Relaxed structures: Hf3NbC2Si2

In Hf3NbC2Si2, every Nb atom was replaced by Ti, V or Mo. Each began in the structure of Hf3NbC2Si2, and the atoms and the lattice relaxed within its symmetry.

Hf3NbC2Si2 (P3m1), relaxed in PBEsol (our DFT code):
{"group": "P3m1", "cell": {"a": 3.212, "c": 13.187}, "sites": [["C", "1b", "1/3", "2/3", 0.0018], ["C", "1b", "1/3", "2/3", 0.4953], ["Hf", "1a", 0, 0, 0.0988], ["Hf", "1c", "2/3", "1/3", 0.5912], ["Hf", "1c", "2/3", "1/3", 0.9055], ["Nb", "1a", 0, 0, 0.4039], ["Si", "1a", 0, 0, 0.7485], ["Si", "1c", "2/3", "1/3", 0.2551]]}

Hf3NbC2Si2 (P3m1), relaxed in SCAN+rVV10 (VASP):
{"group": "P3m1", "cell": {"a": 3.213, "c": 13.193}, "sites": [["C", "1b", "1/3", "2/3", 0.0014], ["C", "1b", "1/3", "2/3", 0.4965], ["Hf", "1a", 0, 0, 0.0981], ["Hf", "1c", "2/3", "1/3", 0.5916], ["Hf", "1c", "2/3", "1/3", 0.9056], ["Nb", "1a", 0, 0, 0.4038], ["Si", "1a", 0, 0, 0.7487], ["Si", "1c", "2/3", "1/3", 0.2544]]}

Hf3NbC2Si2 (P3m1), relaxed in r2SCAN+rVV10 (our DFT code):
{"group": "P3m1", "cell": {"a": 3.237, "c": 13.157}, "sites": [["C", "1b", "1/3", "2/3", 0.0016], ["C", "1b", "1/3", "2/3", 0.4956], ["Hf", "1a", 0, 0, 0.0993], ["Hf", "1c", "2/3", "1/3", 0.5917], ["Hf", "1c", "2/3", "1/3", 0.905], ["Nb", "1a", 0, 0, 0.4032], ["Si", "1a", 0, 0, 0.7485], ["Si", "1c", "2/3", "1/3", 0.2551]]}

Hf3TiC2Si2 (P3m1), relaxed in PBEsol (our DFT code):
{"group": "P3m1", "cell": {"a": 3.19, "c": 13.192}, "sites": [["C", "1b", "1/3", "2/3", 0.0029], ["C", "1b", "1/3", "2/3", 0.4909], ["Hf", "1a", 0, 0, 0.0998], ["Hf", "1c", "2/3", "1/3", 0.5884], ["Hf", "1c", "2/3", "1/3", 0.9059], ["Si", "1a", 0, 0, 0.7472], ["Si", "1c", "2/3", "1/3", 0.2587], ["Ti", "1a", 0, 0, 0.4061]]}

Hf3TiC2Si2 (P3m1), relaxed in r2SCAN+rVV10 (our DFT code):
{"group": "P3m1", "cell": {"a": 3.211, "c": 13.196}, "sites": [["C", "1b", "1/3", "2/3", 0.0028], ["C", "1b", "1/3", "2/3", 0.4913], ["Hf", "1a", 0, 0, 0.0999], ["Hf", "1c", "2/3", "1/3", 0.589], ["Hf", "1c", "2/3", "1/3", 0.9056], ["Si", "1a", 0, 0, 0.7473], ["Si", "1c", "2/3", "1/3", 0.2584], ["Ti", "1a", 0, 0, 0.4059]]}

Hf3VC2Si2 (P3m1), spin-polarized, relaxed in PBEsol (our DFT code):
{"group": "P3m1", "cell": {"a": 3.173, "c": 12.953}, "sites": [["C", "1b", "1/3", "2/3", 0.0058], ["C", "1b", "1/3", "2/3", 0.4835], ["Hf", "1a", 0, 0, 0.1053], ["Hf", "1c", "2/3", "1/3", 0.5827], ["Hf", "1c", "2/3", "1/3", 0.9068], ["Si", "1a", 0, 0, 0.7449], ["Si", "1c", "2/3", "1/3", 0.2663], ["V", "1a", 0, 0, 0.4047]]}

Hf3VC2Si2 (P3m1), spin-polarized, relaxed in r2SCAN+rVV10 (our DFT code):
{"group": "P3m1", "cell": {"a": 3.199, "c": 12.936}, "sites": [["C", "1b", "1/3", "2/3", 0.0057], ["C", "1b", "1/3", "2/3", 0.4838], ["Hf", "1a", 0, 0, 0.1057], ["Hf", "1c", "2/3", "1/3", 0.5833], ["Hf", "1c", "2/3", "1/3", 0.9065], ["Si", "1a", 0, 0, 0.7451], ["Si", "1c", "2/3", "1/3", 0.266], ["V", "1a", 0, 0, 0.4039]]}

Hf3MoC2Si2 (P3m1), relaxed in SCAN+rVV10 (VASP):
{"group": "P3m1", "cell": {"a": 3.216, "c": 12.88}, "sites": [["C", "1b", "1/3", "2/3", 0.0043], ["C", "1b", "1/3", "2/3", 0.489], ["Hf", "1a", 0, 0, 0.1041], ["Hf", "1c", "2/3", "1/3", 0.5853], ["Hf", "1c", "2/3", "1/3", 0.9064], ["Mo", "1a", 0, 0, 0.4021], ["Si", "1a", 0, 0, 0.7463], ["Si", "1c", "2/3", "1/3", 0.2626]]}

Hf3MoC2Si2 (P3m1), relaxed in r2SCAN+rVV10 (our DFT code):
{"group": "P3m1", "cell": {"a": 3.236, "c": 12.873}, "sites": [["C", "1b", "1/3", "2/3", 0.0046], ["C", "1b", "1/3", "2/3", 0.4883], ["Hf", "1a", 0, 0, 0.1052], ["Hf", "1c", "2/3", "1/3", 0.5853], ["Hf", "1c", "2/3", "1/3", 0.9059], ["Mo", "1a", 0, 0, 0.4016], ["Si", "1a", 0, 0, 0.7462], ["Si", "1c", "2/3", "1/3", 0.263]]}
